Relaxed structures: Cu2InAlO4

In Cu2InAlO4, every In atom was replaced by Sc or Ga. Each began in the structure of Cu2InAlO4, and the atoms and the lattice relaxed within its symmetry.

Cu2GaAlO4 (C2/m), relaxed in PBEsol (Quantum ESPRESSO):
{"group": "C2/m", "cell": {"a": 11.475, "b": 2.906, "c": 5.05, "beta": 98.42}, "sites": [["Al", "2b", 0, 0.5, 0], ["Cu", "4i", 0.2493, 0, 0.2421], ["Ga", "2c", 0, 0, 0.5], ["O", "4i", 0.0866, 0, 0.1858], ["O", "4i", 0.0878, 0.5, 0.7062]]}

Cu2ScAlO4 (C2/m), held on the lattice of Cu2InAlO4, relaxed in PBEsol (Quantum ESPRESSO):
{"group": "C2/m", "cell": {"a": 11.504, "b": 3.048, "c": 5.41, "beta": 98.25}, "sites": [["Al", "2b", 0, 0.5, 0], ["Cu", "4i", 0.2498, 0, 0.2209], ["O", "4i", 0.0869, 0, 0.1731], ["O", "4i", 0.0871, 0.5, 0.7191], ["Sc", "2c", 0, 0, 0.5]]}
